Relaxed structures: Mg2Zn3O5

In Mg2Zn3O5, one O atom in 15 (site 4 of 5) was replaced by N or F. All runs used one cell of 30 atoms, in which the atoms and the lattice relaxed.

Mg2Zn3O5 (R3m), relaxed in PBE (Quantum ESPRESSO):
{"group": "R3m", "cell": {"a": 3.269, "c": 39.802}, "sites": [["Mg", "3a", 0, 0, 0.3993], ["Mg", "3a", 0, 0, 0.5995], ["O", "3a", 0, 0, 0.0505], ["O", "3a", 0, 0, 0.2507], ["O", "3a", 0, 0, 0.4494], ["O", "3a", 0, 0, 0.6496], ["O", "3a", 0, 0, 0.8502], ["Zn", "3a", 0, 0, 0.0004], ["Zn", "3a", 0, 0, 0.2004], ["Zn", "3a", 0, 0, 0.7999]]}

Mg2Zn3O5 (started in R3m), relaxed in TPSS (VASP):
{"group": "Cm", "cell": {"a": 5.636, "b": 3.254, "c": 13.341, "beta": 98.1}, "sites": [["Mg", "2a", 0.0996, 0.5, 0.7986], ["Mg", "2a", 0.3993, 0, 0.1981], ["O", "2a", 0.0505, 0, 0.1517], ["O", "2a", 0.1496, 0.5, 0.9487], ["O", "2a", 0.2508, 0, 0.7521], ["O", "2a", 0.3503, 0.5, 0.5505], ["O", "2a", 0.4493, 0, 0.3482], ["Zn", "2a", 0.0004, 0, 0.001], ["Zn", "2a", 0.2006, 0, 0.6013], ["Zn", "2a", 0.2998, 0.5, 0.3998]]}

N substituting for O (site 4 of 5) in Mg2Zn3O5 (R3m), 1 in 15, spin-polarized, relaxed in PBE (Quantum ESPRESSO):
30
Lattice="-0.0002 -5.6623 0.0004 -4.9034 2.831 -0.0008 1.6328 -0.9427 -13.2758" pbc="T T T"
Zn -3.265 -3.77 -13.269
Zn -0.003 -3.781 -13.269
Zn -1.642 -0.94 -13.269
O -3.26 -3.767 -11.273
O -0.002 -3.786 -11.273
O -1.647 -0.936 -11.274
Mg -0.002 -1.886 -10.687
Mg -3.271 -1.886 -10.633
Mg -1.637 0.945 -10.633
O -3.27 -1.887 -8.619
N -0.001 -1.887 -8.617
O -1.636 0.944 -8.619
Zn -1.595 -2.808 -7.976
Zn -3.311 0.024 -7.975
Zn 0 -0.045 -7.976
O 0 -5.651 -5.959
O -1.645 -2.837 -5.959
O -3.259 -0.006 -5.959
Zn 0 -3.766 -5.294
Zn -1.627 -0.948 -5.296
Zn -3.277 1.883 -5.295
O 0 -3.773 -3.293
O -1.633 -0.944 -3.296
O -3.27 1.887 -3.294
Mg -3.268 -1.887 -2.68
Mg -0.001 -1.887 -2.675
Mg -1.635 0.943 -2.68
O -3.266 -1.885 -0.687
O -0.004 -1.885 -0.684
O -1.635 0.94 -0.687

F substituting for O (site 4 of 5) in Mg2Zn3O5 (R3m), 1 in 15, relaxed in PBE (Quantum ESPRESSO):
30
Lattice="0.0005 -5.7001 -0.0004 -4.9371 2.8504 0.0008 1.6474 -0.9511 -13.3589" pbc="T T T"
O 0.002 -3.801 -11.35
O -1.644 -0.951 -11.35
O -3.29 1.9 -11.349
Mg -3.29 -1.9 -10.769
Mg 0.002 -1.901 -10.834
Mg -1.644 0.949 -10.769
O -3.29 -1.9 -8.753
F 0.001 -1.901 -8.818
O -1.645 0.95 -8.753
Zn 0.001 -5.497 -7.926
Zn -1.82 -2.952 -7.926
Zn -3.115 -0.102 -7.926
O -1.641 -2.849 -5.985
O -3.294 0.002 -5.985
O 0.001 -0.004 -5.985
Zn 0.001 -3.796 -5.284
Zn -1.641 -0.952 -5.284
Zn -3.294 1.898 -5.283
O 0.001 -3.799 -3.289
O -1.644 -0.951 -3.29
O -3.292 1.899 -3.288
Mg -3.29 -1.9 -2.679
Mg 0 -1.9 -2.676
Mg -1.645 0.949 -2.679
O -3.289 -1.899 -0.68
O -0.002 -1.899 -0.678
O -1.646 0.948 -0.68
Zn -1.646 -2.855 -0.018
Zn -4.932 -2.847 -0.017
Zn -3.295 0.002 -0.017

F substituting for O (site 4 of 5) in Mg2Zn3O5 (R3m), 1 in 15, relaxed in TPSS (VASP):
30
Lattice="0.0004 -5.6716 -0.0004 -4.9124 2.8362 0.0008 1.6392 -0.9464 -13.302" pbc="T T T"
O 0.002 -3.781 -11.301
O -1.635 -0.946 -11.3
O -3.274 1.89 -11.3
Mg 0.002 -1.891 -10.785
Mg -3.273 -1.891 -10.724
Mg -1.636 0.945 -10.724
F 0.001 -1.891 -8.773
O -3.274 -1.891 -8.721
O -1.637 0.945 -8.721
Zn 0.001 -5.481 -7.896
Zn -1.802 -2.932 -7.896
Zn -3.109 -0.096 -7.895
O -1.631 -2.833 -5.961
O -3.279 0.003 -5.96
O 0.001 -0.007 -5.961
Zn 0.001 -3.78 -5.261
Zn -1.635 -0.947 -5.261
Zn -3.275 1.889 -5.26
O 0.001 -3.781 -3.273
O -1.636 -0.946 -3.274
O -3.275 1.89 -3.272
Mg -3.274 -1.89 -2.666
Mg 0 -1.89 -2.664
Mg -1.637 0.945 -2.666
O -3.273 -1.889 -0.676
O -0.002 -1.889 -0.675
O -1.638 0.943 -0.676
Zn -4.908 -2.833 -0.017
Zn -1.638 -2.84 -0.017
Zn -3.279 0.003 -0.017
